Computed properties of Ga2AlB5N8 (R3m)

The starting structure is that of BN (F-43m), with 1/8 of the B replaced by Al and 1/4 of the B replaced by Ga in one ordered arrangement.

Method
Structure relaxed by r2SCAN in our DFT code. Relaxed separately: PBEsol (our DFT code) and the machine-learned potential PET-MAD-S 1.6.

Computing times, on virtual CPUs of a shared AMD EPYC server
Method | k-points | One run
r2SCAN (our DFT code) | 11×11×11 | 2.9 min on 1 CPU
r2SCAN (VASP) | 11×11×11 | not given
PBEsol (our DFT code) | 11×11×11 | 2 min on 1 CPU
mTASK (VASP) | 11×11×11 | not given
r2SCAN+D3(BJ) (our DFT code) | 11×11×11 | 83 s on 1 CPU
HSE06 (our DFT code) | 4×4×4 | 75 s on 1 CPU
PET-MAD-S 1.6 | n/a | under 1 s on 1 CPU
One run is the wall time to compute the 16-atom cell from scratch, at fixed geometry with those k-points, plus any analysis of its bands, orbitals and charges, which differs between methods. Semilocal runs correct the energies, forces and stresses of HSE06 (our DFT code) for a coarse k-mesh, and a single run's time leaves them out.

The hardness isn't simulated, but is estimated as 0.151 times the shear modulus, by Teter's empirical rule. In tests on known covalent crystals, that was typically within 20% of the measured hardness, and at times 50% off. It leaves out the hardening of real samples by alloying, dopants and other defects.

Properties
Method | Formation energy (eV/atom) | Mean static permittivity | Bulk modulus (GPa) | Vickers hardness estimate (GPa)
r2SCAN | −0.796 | n/a | n/a | n/a
PBEsol | −0.788 | 9.7 | 273 | 25.9
PET-MAD-S 1.6 | −0.837 | n/a | 282 | 26.3

Local-orbital LDA in the program SIESTA disagrees on the formation energy, giving −1.241 eV/atom.

Stability
At 0 K, PBEsol finds no imaginary vibration at the zone centre.

Structure
The crystal is trigonal, R3m (No. 160, hexagonal axes), with a = 2.793 Å, c = 55.241 Å. Its sites are B 3a (0, 0, 0.9981), 3a (0, 0, 0.3687), 3a (0, 0, 0.1200), 3a (0, 0, 0.2569), 3a (0, 0, 0.6275); N 3a (0, 0, 0.3410), 3a (0, 0, 0.7115), 3a (0, 0, 0.0925), 3a (0, 0, 0.4628), 3a (0, 0, 0.8468), 3a (0, 0, 0.2298), 3a (0, 0, 0.5999), 3a (0, 0, 0.9705); Al 3a (0, 0, 0.7454); Ga 3a (0, 0, 0.4977), 3a (0, 0, 0.8809).